Relaxed structures: TaNbW2C3

One point defect at a time was put into TaNbW2C3: W-on-Nb antisite; Ta vacancy; W vacancy (3-fold site). The perfect cell has 28 atoms. Its lattice was held, and the atoms relaxed.

A neutral W-on-Nb antisite in TaNbW2C3 (R3m), 28-atom cell, relaxed in r2SCAN:
{"group": "R3m", "cell": {"a": 6.159, "c": 30.172}, "sites": [["C", "3a", 0, 0, 0.0068], ["C", "3a", 0, 0, 0.498], ["C", "3a", 0, 0, 0.9142], ["C", "9b", 0.0005, 0.5002, 0.4961], ["C", "9b", 0.0007, 0.5003, 0.9131], ["C", "9b", 0.1678, 0.3357, 0.3388], ["Nb", "9b", 0.1677, 0.3355, 0.1234], ["Ta", "3a", 0, 0, 0.6264], ["Ta", "9b", 0.0026, 0.5013, 0.6272], ["W", "3a", 0, 0, 0.2055], ["W", "3a", 0, 0, 0.3752], ["W", "3a", 0, 0, 0.792], ["W", "9b", 0.0043, 0.5021, 0.3772], ["W", "9b", 0.1699, 0.3399, 0.5381]]}

A neutral W-on-Nb antisite in TaNbW2C3 (R3m), 28-atom cell, relaxed in PBEsol:
{"group": "R3m", "cell": {"a": 6.13, "c": 29.989}, "sites": [["C", "3a", 0, 0, 0.0063], ["C", "3a", 0, 0, 0.4974], ["C", "3a", 0, 0, 0.914], ["C", "9b", 0.0008, 0.5004, 0.9134], ["C", "9b", 0.0012, 0.5006, 0.4961], ["C", "9b", 0.1676, 0.3352, 0.3386], ["Nb", "9b", 0.1676, 0.3353, 0.1236], ["Ta", "3a", 0, 0, 0.6266], ["Ta", "9b", 0.0019, 0.5009, 0.6271], ["W", "3a", 0, 0, 0.2052], ["W", "3a", 0, 0, 0.3755], ["W", "3a", 0, 0, 0.7918], ["W", "9b", 0.0037, 0.5019, 0.3771], ["W", "9b", 0.1683, 0.3365, 0.5384]]}

A neutral Ta vacancy in TaNbW2C3 (R3m), 28-atom cell, relaxed in r2SCAN:
{"group": "R3m", "cell": {"a": 6.159, "c": 30.172}, "sites": [["C", "3a", 0, 0, 0.4149], ["C", "3a", 0, 0, 0.5038], ["C", "3a", 0, 0, 0.9979], ["C", "9b", 0.0026, 0.5013, 0.9975], ["C", "9b", 0.0038, 0.5019, 0.5052], ["C", "9b", 0.0056, 0.5028, 0.4132], ["Nb", "3a", 0, 0, 0.2915], ["Nb", "9b", 0.1673, 0.3345, 0.6241], ["Ta", "9b", 0.1738, 0.3477, 0.46], ["W", "3a", 0, 0, 0.7023], ["W", "3a", 0, 0, 0.8787], ["W", "9b", 0.0069, 0.5035, 0.8741], ["W", "9b", 0.0081, 0.504, 0.7072]]}

A neutral Ta vacancy in TaNbW2C3 (R3m), 28-atom cell, relaxed in PBEsol:
{"group": "R3m", "cell": {"a": 6.13, "c": 29.989}, "sites": [["C", "3a", 0, 0, 0.4149], ["C", "3a", 0, 0, 0.5038], ["C", "3a", 0, 0, 0.9978], ["C", "9b", 0.002, 0.501, 0.5049], ["C", "9b", 0.002, 0.501, 0.9974], ["C", "9b", 0.004, 0.502, 0.4135], ["Nb", "3a", 0, 0, 0.2914], ["Nb", "9b", 0.1672, 0.3344, 0.6242], ["Ta", "9b", 0.1727, 0.3454, 0.46], ["W", "3a", 0, 0, 0.703], ["W", "3a", 0, 0, 0.8782], ["W", "9b", 0.006, 0.503, 0.7069], ["W", "9b", 0.0063, 0.5032, 0.8743]]}

A neutral W vacancy (3-fold site) in TaNbW2C3 (R3m), 28-atom cell, relaxed in r2SCAN:
{"group": "R3m", "cell": {"a": 6.159, "c": 30.172}, "sites": [["C", "3a", 0, 0, 0.4128], ["C", "3a", 0, 0, 0.5062], ["C", "3a", 0, 0, 0.9919], ["C", "9b", 0.0002, 0.5001, 0.9982], ["C", "9b", 0.0003, 0.5002, 0.4143], ["C", "9b", 0.1669, 0.3337, 0.84], ["Nb", "3a", 0, 0, 0.2896], ["Nb", "9b", 0.011, 0.5055, 0.2908], ["Ta", "3a", 0, 0, 0.1257], ["Ta", "9b", 0.1689, 0.3377, 0.462], ["W", "3a", 0, 0, 0.7062], ["W", "9b", 0.0075, 0.5037, 0.8742], ["W", "9b", 0.0119, 0.506, 0.7043]]}

A neutral W vacancy (3-fold site) in TaNbW2C3 (R3m), 28-atom cell, relaxed in PBEsol:
{"group": "R3m", "cell": {"a": 6.13, "c": 29.989}, "sites": [["C", "3a", 0, 0, 0.4132], ["C", "3a", 0, 0, 0.506], ["C", "3a", 0, 0, 0.9929], ["C", "9b", 0.0006, 0.5003, 0.4144], ["C", "9b", 0.0019, 0.5009, 0.5066], ["C", "9b", 0.1667, 0.3333, 0.3311], ["Nb", "3a", 0, 0, 0.2898], ["Nb", "9b", 0.0089, 0.5044, 0.2907], ["Ta", "3a", 0, 0, 0.1256], ["Ta", "9b", 0.1687, 0.3374, 0.4619], ["W", "3a", 0, 0, 0.706], ["W", "9b", 0.0073, 0.5037, 0.8743], ["W", "9b", 0.0092, 0.5046, 0.7045]]}
